Relaxed structures: Sr3NbAl2O9

The amount of La in Sr3NbAl2O9 was varied, by putting it in place of one Sr atom (site 2 of 2) in cells of 45 and 30 atoms. In each cell the atoms and the lattice relaxed.

Sr3NbAl2O9 (P-3m1), relaxed in HSE06:
{"group": "P-3m1", "cell": {"a": 5.448, "c": 6.702}, "sites": [["Al", "2d", "1/3", "2/3", 0.8411], ["Nb", "1b", 0, 0, 0.5], ["O", "3e", 0, 0.5, 0], ["O", "6i", 0.1696, 0.3392, 0.6703], ["Sr", "1a", 0, 0, 0], ["Sr", "2d", "1/3", "2/3", 0.3205]]}

Sr3NbAl2O9 (P-3m1), relaxed in HSE12s:
{"group": "P-3m1", "cell": {"a": 5.421, "c": 6.672}, "sites": [["Al", "2d", "1/3", "2/3", 0.8409], ["Nb", "1b", 0, 0, 0.5], ["O", "3e", 0, 0.5, 0], ["O", "6i", 0.1696, 0.3392, 0.6703], ["Sr", "1a", 0, 0, 0], ["Sr", "2d", "1/3", "2/3", 0.3205]]}

La substituting for Sr (site 2 of 2) in Sr3NbAl2O9 (P-3m1), 11.1% La, relaxed in r2SCAN:
{"group": "R3", "cell": {"a": 9.451, "c": 20.142}, "sites": [["Al", "3a", 0, 0, 0.0521], ["Al", "3a", 0, 0, 0.3859], ["Al", "3a", 0, 0, 0.7197], ["Al", "9b", 0.0001, 0.3338, 0.6144], ["La", "3a", 0, 0, 0.5616], ["Nb", "9b", 0.0024, 0.6687, 0.8328], ["O", "9b", 0.0003, 0.1636, 0.6648], ["O", "9b", 0.0011, 0.1676, 0.3337], ["O", "9b", 0.0015, 0.8377, 0.1098], ["O", "9b", 0.0042, 0.4987, 0.2235], ["O", "9b", 0.1618, 0.1612, 0.4444], ["O", "9b", 0.1631, 0.3334, 0.8903], ["O", "9b", 0.1639, 0.163, 0.7761], ["O", "9b", 0.1654, 0.3374, 0.2238], ["O", "9b", 0.1671, 0.499, 0.6666], ["Sr", "3a", 0, 0, 0.227], ["Sr", "3a", 0, 0, 0.8936], ["Sr", "9b", 0.0004, 0.3329, 0.4398], ["Sr", "9b", 0.0023, 0.6688, 0]]}

La substituting for Sr (site 2 of 2) in Sr3NbAl2O9 (P-3m1), 11.1% La, relaxed in PBEsol:
{"group": "R3", "cell": {"a": 9.423, "c": 20.087}, "sites": [["Al", "3a", 0, 0, 0.0526], ["Al", "3a", 0, 0, 0.3864], ["Al", "3a", 0, 0, 0.7189], ["Al", "9b", 0.0001, 0.3336, 0.281], ["La", "3a", 0, 0, 0.2284], ["Nb", "9b", 0.0022, 0.6685, 0.4995], ["O", "9b", 0.0004, 0.1634, 0.3313], ["O", "9b", 0.0013, 0.1678, 0.0004], ["O", "9b", 0.0018, 0.8379, 0.7765], ["O", "9b", 0.0046, 0.4989, 0.8901], ["O", "9b", 0.1617, 0.1609, 0.1112], ["O", "9b", 0.1631, 0.3334, 0.557], ["O", "9b", 0.1641, 0.163, 0.4427], ["O", "9b", 0.1656, 0.3378, 0.8905], ["O", "9b", 0.1672, 0.4988, 0.3333], ["Sr", "3a", 0, 0, 0.5605], ["Sr", "3a", 0, 0, 0.8939], ["Sr", "9b", 0.0004, 0.3329, 0.1063], ["Sr", "9b", 0.0022, 0.6688, 0.6666]]}

La substituting for Sr (site 2 of 2) in Sr3NbAl2O9 (P-3m1), 11.1% La, relaxed in HSE06:
{"group": "R3", "cell": {"a": 9.435, "c": 20.098}, "sites": [["Al", "3a", 0, 0, 0.0527], ["Al", "3a", 0, 0, 0.3867], ["Al", "3a", 0, 0, 0.719], ["Al", "9b", 0.0002, 0.3338, 0.2808], ["La", "3a", 0, 0, 0.2287], ["Nb", "9b", 0.0022, 0.6684, 0.4994], ["O", "9b", 0, 0.4971, 0.2235], ["O", "9b", 0.0004, 0.163, 0.3312], ["O", "9b", 0.0016, 0.1681, 0.0004], ["O", "9b", 0.0018, 0.8373, 0.7768], ["O", "9b", 0.0047, 0.4995, 0.89], ["O", "9b", 0.1623, 0.1615, 0.1114], ["O", "9b", 0.1647, 0.1637, 0.4429], ["O", "9b", 0.1662, 0.3379, 0.8903], ["O", "9b", 0.1672, 0.4985, 0.3333], ["Sr", "3a", 0, 0, 0.5608], ["Sr", "3a", 0, 0, 0.8942], ["Sr", "9b", 0.0004, 0.3341, 0.7727], ["Sr", "9b", 0.0034, 0.67, 0.6666]]}

La substituting for Sr (site 2 of 2) in Sr3NbAl2O9 (P-3m1), 11.1% La, relaxed in HSE12s:
{"group": "R3", "cell": {"a": 9.39, "c": 20.009}, "sites": [["Al", "3a", 0, 0, 0.0524], ["Al", "3a", 0, 0, 0.3861], ["Al", "3a", 0, 0, 0.7201], ["Al", "9b", 0.0001, 0.3338, 0.6142], ["La", "3a", 0, 0, 0.5619], ["Nb", "9b", 0.0024, 0.6686, 0.8328], ["O", "9b", 0.0005, 0.1633, 0.6646], ["O", "9b", 0.0014, 0.1679, 0.3337], ["O", "9b", 0.0017, 0.8372, 0.1101], ["O", "9b", 0.0045, 0.4994, 0.2233], ["O", "9b", 0.1623, 0.1616, 0.4447], ["O", "9b", 0.1638, 0.3334, 0.8901], ["O", "9b", 0.1646, 0.1636, 0.7762], ["O", "9b", 0.1662, 0.3378, 0.2237], ["O", "9b", 0.1672, 0.4988, 0.6666], ["Sr", "3a", 0, 0, 0.2275], ["Sr", "3a", 0, 0, 0.8941], ["Sr", "9b", 0.0004, 0.3341, 0.106], ["Sr", "9b", 0.003, 0.6695, 0]]}

La substituting for Sr (site 2 of 2) in Sr3NbAl2O9 (P-3m1), 16.7% La, relaxed in r2SCAN:
30
Lattice="5.4562 0 0 -2.7281 4.7252 0 0 0 13.4322" pbc="T T T"
O -1.34 2.376 0.046
O 1.34 2.376 0.046
O 0 4.698 0.046
Al 2.728 1.575 1.038
La 0 3.15 2.056
O 1.392 0.804 2.211
O 4.064 0.804 2.211
O 2.728 3.118 2.211
Nb 0 0 3.393
O 0 1.622 4.478
O -1.323 3.914 4.478
O 1.323 3.914 4.478
Sr 2.728 1.575 4.589
Al 0 3.15 5.675
O 2.728 0.001 6.708
O 1.365 2.362 6.708
O 4.091 2.362 6.708
Sr 0 0 6.751
Al 2.728 1.575 7.777
O 1.392 0.804 8.928
O 4.064 0.804 8.928
O 2.728 3.118 8.928
Sr 0 3.15 8.879
Nb 0 0 10.073
O 0 1.606 11.229
O -1.337 3.922 11.229
O 1.337 3.922 11.229
Sr 2.728 1.575 11.273
Al 0 3.15 12.349
Sr 0 0 13.395

La substituting for Sr (site 2 of 2) in Sr3NbAl2O9 (P-3m1), 16.7% La, relaxed in PBEsol:
30
Lattice="5.4394 0 0 -2.7197 4.7107 0 0 0 13.3941" pbc="T T T"
O -1.334 2.37 0.05
O 1.334 2.37 0.05
O 0 4.681 0.05
Al 2.72 1.57 1.039
La 0 3.14 2.049
O 1.388 0.801 2.204
O 4.052 0.801 2.204
O 2.72 3.108 2.204
Nb 0 0 3.38
O 0 1.619 4.463
O -1.318 3.901 4.463
O 1.318 3.901 4.463
Sr 2.72 1.57 4.579
Al 0 3.14 5.654
Sr 0 0 6.733
O 2.72 0.002 6.688
O 1.361 2.354 6.688
O 4.078 2.354 6.688
Al 2.72 1.57 7.755
Sr 0 3.14 8.849
O 1.388 0.801 8.903
O 4.051 0.801 8.903
O 2.72 3.108 8.903
Nb 0 0 10.045
O 0 1.6 11.199
Sr 2.72 1.57 11.242
O -1.334 3.911 11.199
O 1.334 3.911 11.199
Al 0 3.14 12.316
Sr 0 0 13.357

La substituting for Sr (site 2 of 2) in Sr3NbAl2O9 (P-3m1), 16.7% La, relaxed in HSE06:
30
Lattice="5.4456 0 0 -2.7228 4.7161 0 0 0 13.4064" pbc="T T T"
O -1.336 2.373 0.05
O 1.336 2.373 0.05
O 0 4.687 0.05
Al 2.723 1.572 1.04
La 0 3.144 2.038
O 1.384 0.799 2.211
O 4.061 0.799 2.211
O 2.723 3.117 2.211
Nb 0 0 3.385
O 0 1.614 4.465
O -1.325 3.909 4.465
O 1.325 3.909 4.465
Sr 2.723 1.572 4.586
Al 0 3.144 5.657
Sr 0 0 6.74
O 2.723 0.001 6.695
O 1.363 2.357 6.695
O 4.083 2.357 6.695
Al 2.723 1.572 7.768
O 1.384 0.799 8.914
O 4.061 0.799 8.914
Sr 0 3.144 8.856
O 2.723 3.117 8.914
Nb 0 0 10.055
O 0 1.597 11.203
O -1.34 3.917 11.203
O 1.34 3.917 11.203
Sr 2.723 1.572 11.26
Al 0 3.144 12.321
Sr 0 0 13.369

La substituting for Sr (site 2 of 2) in Sr3NbAl2O9 (P-3m1), 16.7% La, relaxed in HSE12s:
30
Lattice="5.4205 0 0 -2.7102 4.6943 0 0 0 13.3471" pbc="T T T"
O -1.331 2.361 0.048
O 1.331 2.361 0.048
O 0 4.666 0.048
Al 2.71 1.565 1.033
La 0 3.13 2.035
O 1.378 0.795 2.201
O 4.043 0.795 2.201
O 2.71 3.103 2.201
Nb 0 0 3.371
O 0 1.607 4.445
O -1.319 3.891 4.445
O 1.319 3.891 4.445
Sr 2.71 1.565 4.568
Al 0 3.13 5.633
Sr 0 0 6.71
O 2.71 0.001 6.666
O 1.356 2.346 6.666
O 4.064 2.346 6.666
Al 2.71 1.565 7.735
Sr 0 3.13 8.817
O 1.378 0.796 8.874
O 4.042 0.796 8.874
O 2.71 3.103 8.874
Nb 0 0 10.011
O 0 1.59 11.153
Sr 2.71 1.565 11.212
O -1.333 3.899 11.153
O 1.333 3.899 11.153
Al 0 3.13 12.267
Sr 0 0 13.31
